Relaxed structures: TiSeTe

The amount of Nb in TiSeTe was varied, by putting it in place of one Ti atom (next to 6 Se) in cells of 24 and 12 atoms. In each cell the atoms and the lattice relaxed.

Nb substituting for Ti (next to 6 Se) in TiSeTe (P-6m2), 12.5% Nb, relaxed in rev-vdW-DF2 (VASP):
{"group": "P-6m2", "cell": {"a": 7.151, "c": 13.225}, "sites": [["Nb", "1a", 0, 0, 0], ["Se", "2i", "2/3", "1/3", 0.1201], ["Se", "6n", 0.167, 0.334, 0.1215], ["Te", "2g", 0, 0, 0.3608], ["Te", "6n", 0.5, 0, 0.3609], ["Ti", "1f", "2/3", "1/3", 0.5], ["Ti", "3j", 0.5001, 0.0002, 0], ["Ti", "3k", 0.1666, 0.3331, 0.5]]}

Nb substituting for Ti (next to 6 Se) in TiSeTe (P-6m2), 25% Nb, relaxed in rev-vdW-DF2 (VASP):
12
Lattice="3.5724 0 0 -1.7862 3.0938 0 0 0 26.4413" pbc="T T T"
Nb 0 0 0
Se 0 2.063 1.638
Te 0 0 4.803
Ti 0 2.063 6.642
Te 0 0 8.481
Se 0 2.063 11.635
Ti 0 0 13.221
Se 0 2.063 14.806
Te 0 0 17.961
Ti 0 2.063 19.799
Te 0 0 21.638
Se 0 2.063 24.804
